Crystal record: Ca4CoSe5 (R-3m)

Ca4CoSe5 was built from Ca4MgSe5 (R-3m) by replacing Mg by Co.

The geometry is from r2SCAN (VASP, 450 eV cutoff) under symmetry constraints. Single-point runs followed with the hybrid HSE06 (VASP). Values from PBEsol (VASP) and the machine-learned potential MACE-MPA-0 follow a separate relaxation.

Computing times, on virtual CPUs of a shared Intel Xeon server
Method | k-points | One run
r2SCAN (VASP) | 10×10×10 | 15 min on 16 CPUs
PBEsol (VASP) | 10×10×10 | 6.7 min on 16 CPUs
HSE06 (VASP) | 5×5×5 | 83 min on 16 CPUs
MACE-MPA-0 | n/a | under 1 s on 1 CPU
One run is the wall time to compute the 10-atom cell from scratch, at fixed geometry with those k-points, plus any analysis of its bands, orbitals and charges, which differs between methods.

The density of states is a broadened average over interpolated bands, and can be 20% or more from the value at the Fermi level itself. The spins were started parallel, and another order may lie lower.

data_Ca4CoSe5
_symmetry_space_group_name_H-M 'R-3m'
_symmetry_Int_Tables_number 166
_cell_length_a 4.111
_cell_length_b 4.111
_cell_length_c 49.806
_cell_angle_alpha 90
_cell_angle_beta 90
_cell_angle_gamma 120
loop_
_atom_site_label
_atom_site_fract_x
_atom_site_fract_y
_atom_site_fract_z
Co1 0 0 0
Ca1 0 0 0.2016
Ca2 0 0 0.3951
Se1 0 0 0.5
Se2 0 0 0.0967
Se3 0 0 0.3068

At 0 K, MACE-MPA-0 finds no imaginary vibration in a supercell of 40 atoms.

Property | Method and value
Band gap (eV) | r2SCAN gives 1.11, HSE06 gives 2.41, PBEsol gives 0.00
Formation energy (eV/atom) | r2SCAN gives −1.837, PBEsol gives −1.539, MACE-MPA-0 gives −1.539
Spin moment per atom (μB) | r2SCAN gives 0.30, HSE06 gives 0.30, PBEsol gives 0.10
Volume per atom (Å³) | r2SCAN gives 24.30, PBEsol gives 22.60, MACE-MPA-0 gives 24.29
Bulk modulus (GPa) | MACE-MPA-0 gives 47
Density of states at E_F (states/eV per atom) | PBEsol gives 0.34

In r2SCAN the valence edge is mainly Se p; the conduction edge is mainly Co d. PBEsol+DMFT in the program w2dynamics has no result, as its self-consistent loop didn't settle.